Computed properties of Ti2MoWC2 (P3m1)

Ti2MoWC2 was modelled from TiMoC (P3m1; itself made from Ta2C by substitution) by making a 1 + 1 superlattice of Mo and W (0001) planes.

How was it computed?
We optimised the atoms and lattice with plane-wave PBEsol in GPAW, keeping the symmetry. We then ran r2SCAN (VASP) on the result. For comparison we relaxed it with the machine-learned potential MACE-MPA-0.

Computing times, on virtual CPUs of a shared server
Method | k-points | One run
PBEsol (GPAW) | 16×16×4 | 2.1 min on 8 CPUs
r2SCAN (VASP) | 16×16×4 | not given
MACE-MPA-0 | n/a | under 1 s on 1 CPU
One run is the wall time to compute the 6-atom cell from scratch, at fixed geometry with those k-points, plus any analysis of its bands, orbitals and charges, which differs between methods.

The density of states is a broadened average over interpolated bands, and can be 20% or more from the value at the Fermi level itself. The formation energy's elemental references include diamond-cubic C.

Where are the atoms?
The crystal is trigonal (P3m1). Its primitive cell in POSCAR format:
Ti2MoWC2
1.0
2.9847 0 0
-1.4924 2.5849 0
0 0 9.5722
C Ti W Mo
2 2 1 1
Direct
0 0 0.0004
0 0 0.5012
0.6667 0.3333 0.1253
0.6667 0.3333 0.6266
0.3333 0.6667 0.3728
0.3333 0.6667 0.8736

What is known of its stability?
At 0 K, MACE-MPA-0 finds no imaginary vibration in a supercell of 24 atoms.

What does the calculation predict?
Method | Formation energy (eV/atom) | Volume per atom (Å³) | Bulk modulus (GPa) | Density of states within 0.4 eV of E_F (states/eV per atom)
PBEsol | −0.510 | 12.31 | n/a | 0.54
MACE-MPA-0 | −0.503 | 12.37 | 261 | n/a
r2SCAN | n/a | n/a | n/a | 0.43

It has no band gap in PBEsol, and the states at the Fermi level are mainly Mo d, Ti d and W d.